Relaxed structures: La2MnFeSi2

One point defect at a time was put into La2MnFeSi2: Mn vacancy; Fe-on-Mn antisite; Mn-on-Fe antisite. The perfect cell has 24 atoms. Its lattice was held, and the atoms relaxed.

La2MnFeSi2 (P-4m2), spin-polarized, relaxed in PBE (GPAW):
{"group": "P-4m2", "cell": {"a": 4.078, "c": 7.414}, "sites": [["Fe", "1b", 0.5, 0.5, 0], ["La", "2g", 0, 0.5, 0.3149], ["Mn", "1a", 0, 0, 0], ["Si", "2g", 0, 0.5, 0.8308]]}

A neutral Mn vacancy in La2MnFeSi2 (P-4m2), 24-atom cell, spin-polarized, relaxed in PBE (GPAW):
{"group": "I-4m2", "cell": {"a": 8.156, "c": 14.829}, "sites": [["Fe", "8g", 0.241, 0.241, 0.5], ["La", "8i", 0, 0.2424, 0.1552], ["La", "8i", 0, 0.2613, 0.6533], ["Mn", "2b", 0, 0, 0.5], ["Mn", "4f", 0, 0.5, 0.004], ["Si", "8i", 0, 0.2364, 0.9346], ["Si", "8i", 0, 0.2485, 0.4107]]}
